TbFeAl2B3 (P63mc)

The starting structure is that of ScAl3C3 (P63mc), with Sc replaced by Tb, the Al on one of its sites replaced by Fe, and C replaced by B.

Method
VASP relaxed the atoms and the lattice in PBE, with PBE PAW potentials (B, Al, Fe_pv, Tb_3), a 520 eV cutoff, Gaussian smearing of 0.1 eV and 9×9×2 k-points along the computed cell's own vectors. The spins are collinear and spin–orbit coupling is left out, so no moment has an orbital part. An atom's moment is the part within a sphere round it, so the atoms' moments needn't add up to the cell's. In a test, such moments on V to Ni lay typically 0.2 to 0.4 μB from measured ordered moments. In a test, a search of spin orders like the one below ended with antiparallel spins for three in four known antiferromagnets, and with parallel ones for seven in eight ferromagnets.

Computing times, on virtual CPUs of a shared Intel Xeon server
Method | k-points | Work | Runs | Total CPU time
PBE (VASP) | 9×9×2 | 1 cell of 14 atoms, relaxed | 9 | 2.5 h
A total includes any relaxation, mostly from another method's geometry, and further runs for band edges, spin states, other properties or references, whose cells and meshes can differ.

The 4f electrons of Tb are frozen in the core, as in Tb³⁺, so no computed moment includes theirs. By Hund's rules the free ion has 9 μB, from spin and orbit together, and a crystal's field can lower that. The PBE formation energy is against the pure elements, each relaxed by the same method, and has no fitted corrections. In a test on known compounds, such values lay typically 0.05 eV per atom from measured enthalpies, and over 0.18 in one case of ten.

Results
Property | Method and value
Net spin moment of the 14-atom cell, without the 4f electrons of Tb | PBE gives 0.00 μB
Formation energy | PBE gives 0.068 eV/atom
Volume | PBE gives 14.10 Å³ per atom

In PBE the state given has antiparallel spins that cancel, and no gap or one of under 0.1 eV. Its spins started with sizes of 3 μB on Fe. The crystal was first relaxed from a start with parallel spins, and two other patterns of signs were then tried at that geometry. The lower lay 2 meV per atom of Fe below the first state, so it was relaxed in its turn and is the one given. The first had parallel spins, with a net moment of 2.97 μB for this cell. So small a difference leaves the true order open. The relaxation kept the symmetry of the atoms and their starting spins. Any distortions of under 0.02 Å were then averaged out.

As the formation energy is positive, the crystal is unstable against its elements in this method.

Structure
The crystal is hexagonal (P63mc). Its 14-atom cell in fractional coordinates:
a, b, c = 3.641, 3.641, 17.195 Å; α, β, γ = 90°, 90°, 120°
B 0.6667 0.3333 0.7467
B 0.3333 0.6667 0.2467
B 0.3333 0.6667 0.908
B 0.6667 0.3333 0.408
B 0.3333 0.6667 0.605
B 0.6667 0.3333 0.105
Al 0.6667 0.3333 0.8691
Al 0.3333 0.6667 0.3691
Al 0.6667 0.3333 0.2378
Al 0.3333 0.6667 0.7378
Fe 0.3333 0.6667 0.1377
Fe 0.6667 0.3333 0.6377
Tb 0 0 0.4997
Tb 0 0 0.9997

Spin moments in μB, without the 4f electrons of Tb, in the same order of atoms:
PBE: 0.02 −0.02 0.05 −0.05 0.12 −0.12 0.00 0.00 0.02 −0.02 1.64 −1.64 0.01 −0.01